Relaxed structures: Au2S

One point defect at a time was put into Au2S: Au-on-S antisite; S interstitial. The perfect cell has 24 atoms. Its lattice was held, and the atoms relaxed.

Au2S (Pn-3m), relaxed in PBE (GPAW):
{"group": "Pn-3m", "origin": 2, "cell": {"a": 5.365}, "sites": [["Au", "4b", 0, 0, 0], ["S", "2a", 0.25, 0.25, 0.25]]}

A neutral Au-on-S antisite in Au2S (Pn-3m), 24-atom cell, spin-polarized, relaxed in PBE (GPAW):
{"group": "I-43m", "cell": {"a": 10.73}, "sites": [["Au", "2a", 0, 0, 0], ["Au", "8c", 0.1386, 0.1386, 0.1386], ["Au", "24g", 0.1171, 0.1171, 0.6344], ["S", "6b", 0, 0, 0.5], ["S", "8c", 0.2375, 0.2375, 0.7625]]}

A neutral S interstitial in Au2S (Pn-3m), 24-atom cell, relaxed in PBE (GPAW):
25
Lattice="5.365 5.365 5.365 -5.365 5.365 -5.365 -5.365 -5.365 5.365" pbc="T T T"
Au -6.274 4.041 -1.682
Au -1.403 3.762 -1.334
Au -3.702 6.706 -1.019
S -10.498 0.205 0.042
S -5.51 0.185 0.027
S -5.065 5.189 0.032
S -0.216 5.169 0.077
Au -1.553 6.706 1.129
Au -4.017 -1.08 1.279
Au -6.79 1.631 1.351
Au -3.897 3.763 1.441
Au -1.147 1.341 1.535
Au 1 4.007 1.774
S -2.64 2.478 2.914
S 2.714 2.858 2.983
Au 1.22 6.706 3.902
Au -3.842 -3.693 4.116
Au -1.365 4.011 4.129
Au -3.932 1.01 4.205
Au 4.123 4.285 4.151
S -2.64 -1.341 5.407
Au -1.332 1.051 6.622
Au -3.918 4.037 6.682
S 2.759 2.878 7.831
S -2.656 2.498 7.903
